Relaxed structures: ZrHfSi2

In ZrHfSi2, every Zr atom was replaced by Nb or Ta. Each began in the structure of ZrHfSi2, and the atoms and the lattice relaxed within its symmetry.

TaHfSi2 (Pmmn), held on the lattice of ZrHfSi2, relaxed in PBEsol (GPAW):
{"group": "Pmmn", "origin": 2, "cell": {"a": 3.874, "b": 7.544, "c": 4.774}, "sites": [["Hf", "2b", 0.25, 0.75, 0.2992], ["Si", "4e", 0.25, 0.5049, 0.7875], ["Ta", "2a", 0.25, 0.25, 0.2065]]}
